Crystal record: SrOsF6 (R-3)

This crystal was derived from BaOsF6 (R-3) by replacing Ba by Sr.

Method
HSE06: hybrid DFT (our DFT code), gave the structure
G0W0@HSE06: many-body GW (VASP), at the HSE06 geometry
r2SCAN: meta-GGA DFT (our DFT code), relaxed for itself

Computing times, on virtual CPUs of a shared Intel Xeon server
Method | k-points | One run
HSE06 (our DFT code) | 4×4×4 | 91 s on 2 CPUs
r2SCAN (our DFT code) | 8×8×8 | 3.6 min on 2 CPUs
HISS (our DFT code) | 4×4×4 | 1.8 min on 2 CPUs
G0W0@HSE06 (VASP) | 3×3×3 | not given
evGW0@r2SCAN (VASP) | 3×3×3 | not given
G0W0+BSE (VASP) | 5×5×5 | not given
One run is the wall time to compute the 8-atom cell from scratch, at fixed geometry with those k-points, plus any analysis of its bands, orbitals and charges, which differs between methods. Semilocal runs correct the energies, forces and stresses of HSE06 (our DFT code) and HISS (our DFT code) for a coarse k-mesh, and a single run's time leaves them out. The time of a method with +BSE in its name includes its semilocal bands and screening, but not the run whose gap it borrows.

A machine-learned potential finds that this structure, once disturbed, distorts and gains at least 12 meV per atom. The G0W0@HSE06 gap is rough, as its basis and k-mesh aren't fully converged. Spin-orbit coupling is left out of the properties listed below, though the crystal holds Os. The HSE06 k-mesh is coarse, which can put its gap about 0.05 eV off. Bulk SrOsF6 was computed with parallel spins. At its relaxed geometry under PBEsol, the lower of two antiparallel starts ends within 15 meV per magnetic atom, so the true order is left open.

Properties
Band gap (eV): HSE06 gives 2.18, G0W0@HSE06 gives 4.33, r2SCAN gives 0.57
Formation energy (eV/atom): HSE06 gives −2.663, r2SCAN gives −2.781
Spin moment per atom (μB): HSE06 gives 0.25, r2SCAN gives 0.25
Volume per atom (Å³): HSE06 gives 13.54, r2SCAN gives 12.97

The self-consistent evGW0@r2SCAN in the program VASP gives a band gap of 4.01 eV. Local-orbital PBEsol in the program CP2K has no result, as it didn't converge within the allowed steps. Excitons were added by the Bethe-Salpeter equation (G0W0+BSE, in VASP), on r2SCAN bands moved rigidly to the gap of G0W0@HSE06. In tests, such excitons' binding energies lay 10 to 90% above those of published calculations. The ions are held still. In a polar crystal their screening weakens the real binding, at times severalfold if it is well under 1 eV. In a magnet the binding energy is rough, and excitons that flip a spin are left out. Too narrow a borrowed gap puts the excitons too low by as much, and an index too high. In G0W0+BSE, the lowest direct exciton's binding energy is 4.06 eV and the lowest bright exciton's energy is 3.26 eV. The binding energy counts from the smallest direct gap, and that exciton is dark or weak.

Stability
At 0 K, HSE06 finds it unstable, with imaginary vibration at the zone centre (down to 596i cm⁻¹), though PBEsol in our DFT code finds no imaginary vibration at the zone centre.

Structure
The crystal is trigonal (R-3). Its primitive cell in extended XYZ format, in Å:
8
Lattice="3.6411 2.1022 2.3587 -3.6411 2.1022 2.3587 0 -4.2044 2.3587" pbc="T T T"
F -1.184 0.96 2.34
F 1.184 -0.96 4.736
F 1.423 0.546 2.34
F -1.423 -0.546 4.736
F -0.239 -1.505 2.34
F 0.239 1.505 4.736
Sr 0 0 0
Os 0 0 3.538